Computed properties of Ta3MnS6 (P63/mcm)

This crystal was modelled from Ta3SnS6 (P63/mcm) by replacing Sn by Mn.

Method
We optimised the atoms and lattice with plane-wave LDA in GPAW, keeping the symmetry. We then ran r2SCAN+rVV10 (VASP) on the result. For comparison we relaxed it with the machine-learned potential MACE-MPA-0.

Computing times, on virtual CPUs of a shared server
Method | k-points | One run
LDA (GPAW) | 7×7×3 | 3.3 min on 4 CPUs
r2SCAN+rVV10 (VASP) | 7×7×3 | not given
MACE-MPA-0 | n/a | under 1 s on 1 CPU
One run is the wall time to compute the 20-atom cell from scratch, at fixed geometry with those k-points, plus any analysis of its bands, orbitals and charges, which differs between methods.

The cell's proportions changed by 24% as it relaxed. The density of states is a broadened average over interpolated bands, and can be 20% or more from the value at the Fermi level itself. The properties listed below are for a state with no moment on Mn. The formation energy's elemental references include antiferromagnetic fcc Mn and the S8 molecule.

Structure
Hexagonal, P63/mcm (No. 193), with a = 5.611 Å, c = 11.413 Å
S 12k (0, 0.3319, 0.1122)
Mn 2b (0, 0, 0)
Ta 4c (1/3, 2/3, 1/4), 2a (0, 0, 1/4)

Properties
Formation energy (eV/atom): LDA gives −1.258, MACE-MPA-0 gives −1.036
Volume per atom (Å³): LDA gives 15.56, MACE-MPA-0 gives 17.89
Bulk modulus (GPa): MACE-MPA-0 gives 50
Density of states within 0.4 eV of E_F (states/eV per atom): LDA gives 0.42, r2SCAN+rVV10 gives 0.35

It has no band gap in LDA, and the states at the Fermi level are mainly Mn d and Ta d.

Stability
At 0 K, MACE-MPA-0 finds no imaginary vibration in a supercell of 80 atoms.